Relaxed structures: Sr4As2O

A uniaxial stress strained Sr4As2O along [110]. Positive strain is tensile. Indices refer to the conventional cell of the ordered crystal (I4/mmm). The atoms and the rest of the lattice relaxed, so that the only stress is the imposed one.

Sr4As2O (I4/mmm), -1.5% uniaxial strain along [110], relaxed in PBEsol (VASP):
{"group": "Fmmm", "cell": {"a": 6.71, "b": 6.845, "c": 16.249}, "sites": [["As", "8i", 0, 0, 0.136], ["O", "4b", 0, 0, 0.5], ["Sr", "8e", 0.25, 0.25, 0], ["Sr", "8i", 0, 0, 0.3267]]}

Sr4As2O (I4/mmm), +1.5% uniaxial strain along [110], relaxed in PBEsol (VASP):
{"group": "Fmmm", "cell": {"a": 6.782, "b": 6.915, "c": 16.16}, "sites": [["As", "8i", 0, 0, 0.1356], ["O", "4b", 0, 0, 0.5], ["Sr", "8e", 0.25, 0.25, 0], ["Sr", "8i", 0, 0, 0.3269]]}

Sr4As2O (I4/mmm), +3% uniaxial strain along [110], relaxed in PBEsol (VASP):
{"group": "Fmmm", "cell": {"a": 6.755, "b": 7.017, "c": 16.116}, "sites": [["As", "8i", 0, 0, 0.1354], ["O", "4b", 0, 0, 0.5], ["Sr", "8e", 0.25, 0.25, 0], ["Sr", "8i", 0, 0, 0.327]]}

Sr4As2O (I4/mmm), +3% uniaxial strain along [110], other dimensions held, relaxed in PBEsol (VASP):
{"group": "Fmmm", "cell": {"a": 6.812, "b": 7.017, "c": 16.205}, "sites": [["As", "8i", 0, 0, 0.1353], ["O", "4b", 0, 0, 0.5], ["Sr", "8e", 0.25, 0.25, 0], ["Sr", "8i", 0, 0, 0.327]]}
